Relaxed structures: BaScIrO6

One point defect at a time was put into BaScIrO6: Ba interstitial; Li interstitial; H interstitial. The perfect cell has 27 atoms. Its lattice was held, and the atoms relaxed.

A neutral Ba interstitial in BaScIrO6 (P312), 27-atom cell, spin-polarized, relaxed in r2SCAN:
{"group": "R32", "cell": {"a": 9.248, "c": 17.04}, "sites": [["Ba", "3b", 0, 0, 0.5], ["Ba", "9e", 0, 0.6181, 0.5], ["Ir", "9d", 0, 0.3335, 0], ["O", "18f", 0.0542, 0.2058, 0.931], ["O", "18f", 0.0818, 0.2312, 0.2595], ["O", "18f", 0.0914, 0.2128, 0.6142], ["Sc", "3a", 0, 0, 0], ["Sc", "6c", 0, 0, 0.3108]]}

A neutral Ba interstitial in BaScIrO6 (P312), 27-atom cell, spin-polarized, relaxed in PBEsol:
{"group": "R32", "cell": {"a": 9.21, "c": 16.875}, "sites": [["Ba", "3b", 0, 0, 0.5], ["Ba", "9e", 0, 0.6196, 0.5], ["Ir", "9d", 0, 0.3339, 0], ["O", "18f", 0.0559, 0.2065, 0.9305], ["O", "18f", 0.0838, 0.2316, 0.2592], ["O", "18f", 0.0917, 0.2126, 0.6134], ["Sc", "3a", 0, 0, 0], ["Sc", "6c", 0, 0, 0.3104]]}

A neutral Li interstitial in BaScIrO6 (P312), 27-atom cell, spin-polarized, relaxed in r2SCAN:
{"group": "R32", "cell": {"a": 9.248, "c": 17.04}, "sites": [["Ba", "9d", 0, 0.3516, 0], ["Ir", "3b", 0, 0, 0.5], ["Ir", "6c", 0, 0, 0.1644], ["Li", "3a", 0, 0, 0], ["O", "18f", 0.0728, 0.883, 0.0956], ["O", "18f", 0.0774, 0.8843, 0.4359], ["O", "18f", 0.0803, 0.8878, 0.7715], ["Sc", "9e", 0, 0.665, 0.5]]}

A neutral Li interstitial in BaScIrO6 (P312), 27-atom cell, spin-polarized, relaxed in PBEsol (doubtful):
{"group": "R32", "cell": {"a": 9.21, "c": 16.875}, "sites": [["Ba", "9d", 0, 0.3501, 0], ["Ir", "3b", 0, 0, 0.5], ["Ir", "6c", 0, 0, 0.1643], ["Li", "3a", 0, 0, 0], ["O", "18f", 0.0742, 0.8832, 0.0951], ["O", "18f", 0.0801, 0.8852, 0.4357], ["O", "18f", 0.0831, 0.8891, 0.7714], ["Sc", "9e", 0, 0.6655, 0.5]]}

A neutral H interstitial in BaScIrO6 (P312), 27-atom cell, spin-polarized, relaxed in r2SCAN:
28
Lattice="2.6697 -4.6241 -5.6799 -5.3394 0 -5.6799 2.6697 4.6241 -5.6799" pbc="T T T"
O 2.01 0.151 -13.089
O -1.156 1.719 -13.075
O -0.953 -1.817 -12.934
H -1.028 -2.34 -12.123
Ba 5.199 -0.053 -11.307
Ba 0.099 0.208 -11.326
O -1.568 -2.91 -9.653
O -2.068 0.088 -9.667
O 0.885 -1.761 -9.619
O 3.243 0.159 -9.586
O 1.08 1.798 -9.591
O -1.816 2.831 -9.573
Ir -2.667 1.454 -8.566
Ir -0.009 -3.051 -8.524
Sc -2.689 -1.598 -8.511
Sc 2.587 -1.474 -8.514
Ir 2.611 1.597 -8.481
Sc -0.063 3.136 -8.485
O 1.53 -2.895 -7.418
O -0.945 -1.803 -7.422
O -3.37 0.12 -7.442
O 1.965 0.163 -7.412
O -1.162 1.656 -7.447
O 1.687 2.815 -7.369
Ba -0.021 0.004 -5.658
O 0.863 -1.79 -3.896
O -2.044 0.155 -3.919
O 1.113 1.774 -3.882
